Relaxed structures: Nb2AsP

In Nb2AsP, one P atom in 9 was replaced by Si or Te. All runs used one cell of 36 atoms, in which the atoms and the lattice relaxed.

Si substituting for P in Nb2AsP (Imm2), 1 in 9, relaxed in PBE:
{"group": "Imm2", "cell": {"a": 10.201, "b": 10.297, "c": 11.59}, "sites": [["As", "2b", 0, 0.5, 0.0006], ["As", "4c", 0.1665, 0, 0.499], ["As", "4d", 0, 0.1659, 0.0019], ["As", "8e", 0.1658, 0.3333, 0.5009], ["Nb", "2a", 0, 0, 0.8291], ["Nb", "2b", 0, 0.5, 0.5885], ["Nb", "4c", 0.1661, 0.5, 0.3285], ["Nb", "4c", 0.1687, 0, 0.0865], ["Nb", "4d", 0, 0.166, 0.5875], ["Nb", "4d", 0, 0.3331, 0.8285], ["Nb", "8e", 0.1667, 0.3334, 0.0878], ["Nb", "8e", 0.1695, 0.1689, 0.329], ["P", "4c", 0.1668, 0.5, 0.7511], ["P", "4d", 0, 0.3319, 0.2511], ["P", "8e", 0.1661, 0.1656, 0.7508], ["Si", "2a", 0, 0, 0.2522]]}

Te substituting for P in Nb2AsP (Imm2), 1 in 9, relaxed in PBE:
{"group": "Imm2", "cell": {"a": 10.244, "b": 10.345, "c": 11.657}, "sites": [["As", "2b", 0, 0.5, 0.0008], ["As", "4c", 0.1707, 0, 0.5007], ["As", "4d", 0, 0.1655, 0.9991], ["As", "8e", 0.1647, 0.333, 0.502], ["Nb", "2a", 0, 0, 0.8276], ["Nb", "2b", 0, 0.5, 0.5884], ["Nb", "4c", 0.1667, 0.5, 0.3286], ["Nb", "4c", 0.1735, 0, 0.0813], ["Nb", "4d", 0, 0.1645, 0.5865], ["Nb", "4d", 0, 0.3327, 0.8276], ["Nb", "8e", 0.1655, 0.3325, 0.0885], ["Nb", "8e", 0.1773, 0.174, 0.3318], ["P", "4c", 0.1654, 0.5, 0.7505], ["P", "4d", 0, 0.333, 0.2529], ["P", "8e", 0.165, 0.1636, 0.7493], ["Te", "2a", 0, 0, 0.2546]]}
